Relaxed structures: CsRbAgSb

One point defect at a time was put into CsRbAgSb: Rb vacancy; Ag vacancy; Ag interstitial. The perfect cell has 32 atoms. Its lattice was held, and the atoms relaxed.

CsRbAgSb (P21/m), relaxed in PBEsol:
{"group": "P2_1/m", "cell": {"a": 6.69, "b": 6.527, "c": 7.317, "beta": 106.67}, "sites": [["Ag", "2a", 0, 0, 0], ["Cs", "2e", 0.4599, 0.25, 0.8285], ["Rb", "2e", 0.189, 0.75, 0.497], ["Sb", "2e", 0.2333, 0.25, 0.2655]]}

A neutral Rb vacancy in CsRbAgSb (P21/m), 32-atom cell, spin-polarized, relaxed in PBEsol:
31
Lattice="-4.6307 -6.527 -6.9828 4.6307 -6.527 6.9828 -8.7488 0 7.0592" pbc="T T T"
Rb -4.431 -4.891 -3.326
Sb -7.876 -4.979 -1.823
Cs -3.232 -8.159 -1.19
Ag -6.642 -3.349 -0.131
Ag -6.77 -6.582 0.011
Ag -0.017 -9.697 0.121
Ag -0.017 -6.62 0.121
Ag 0.081 -12.814 0.16
Ag 0.081 -3.503 0.16
Cs -3.399 -11.416 1.194
Cs -3.399 -4.902 1.194
Cs -10.074 -4.67 1.422
Sb -5.664 -8.159 1.863
Sb 0.923 -1.632 1.88
Sb 0.959 -8.159 2.044
Rb -6.516 -11.569 3.379
Rb -9.007 -8.159 3.412
Rb -6.516 -4.748 3.379
Rb -2.39 -1.632 3.539
Rb -2.341 -8.159 3.635
Rb 0.2 -4.9 3.657
Sb -3.245 -4.812 5.16
Sb -9.648 -11.279 5.255
Sb -9.648 -5.039 5.255
Cs 2.073 -8.159 5.581
Cs -5.488 -8.159 5.798
Cs -5.646 -1.632 5.753
Ag -2.011 -6.441 6.852
Ag -2.14 -3.209 6.993
Cs -5.443 -5.121 8.405
Sb -0.88 -8.159 8.516

A neutral Ag vacancy in CsRbAgSb (P21/m), 32-atom cell, relaxed in PBEsol:
{"group": "P-1", "cell": {"a": 10.621, "b": 10.621, "c": 11.242, "alpha": 85.78, "beta": 85.78, "gamma": 75.84}, "sites": [["Ag", "1b", 0, 0, 0.5], ["Ag", "1c", 0, 0.5, 0], ["Ag", "1h", 0.5, 0.5, 0.5], ["Ag", "2i", 0.2417, 0.2695, 0.9994], ["Ag", "2i", 0.2511, 0.7496, 0.4979], ["Cs", "2i", 0.0527, 0.3049, 0.3149], ["Cs", "2i", 0.2097, 0.9534, 0.177], ["Cs", "2i", 0.3012, 0.5598, 0.8163], ["Cs", "2i", 0.4428, 0.2006, 0.6874], ["Rb", "2i", 0.0438, 0.2946, 0.653], ["Rb", "2i", 0.2056, 0.9535, 0.8442], ["Rb", "2i", 0.2964, 0.5527, 0.1591], ["Rb", "2i", 0.453, 0.207, 0.3485], ["Sb", "2i", 0.002, 0.7504, 0.0172], ["Sb", "2i", 0.2499, 0.4995, 0.4875], ["Sb", "2i", 0.2505, 0.9993, 0.5136], ["Sb", "2i", 0.4922, 0.256, 0.0162]]}

A neutral Ag interstitial in CsRbAgSb (P21/m), 32-atom cell, relaxed in PBEsol:
33
Lattice="-4.6307 -6.527 -6.9828 4.6307 -6.527 6.9828 -8.7488 0 7.0592" pbc="T T T"
Rb -4.614 -5.127 -3.609
Sb -7.717 -4.924 -1.829
Cs -3.28 -8.116 -1.208
Ag -0.036 -9.585 0.003
Ag -6.678 -6.542 0.02
Ag -6.662 -3.306 0.038
Ag -0.043 -0.029 0.033
Cs -10.203 -5.221 0.948
Cs -3.432 -11.368 1.219
Cs -3.4 -4.917 1.204
Sb 0.961 -1.786 1.771
Sb -5.667 -8.155 1.889
Sb 0.913 -7.966 1.879
Sb -5.583 -1.659 1.864
Rb -6.383 -11.348 3.499
Rb -6.536 -4.921 3.466
Rb -2.313 -1.703 3.523
Rb -9 -8.161 3.557
Rb -2.325 -8.166 3.616
Rb 0.226 -4.873 3.602
Sb -9.898 -4.879 5.033
Sb -3.11 -4.93 5.214
Sb -9.7 -11.329 5.287
Cs -5.224 -1.808 5.83
Cs 1.433 -8.044 5.917
Cs -5.317 -8.181 6.006
Ag -8.783 -6.409 6.97
Ag -8.774 -3.456 7.007
Ag -2.051 -3.291 7.042
Ag -2.04 -6.534 7.059
Cs -5.494 -4.932 8.337
Ag -6.295 -9.673 10.238
Rb -3.895 -7.891 10.838
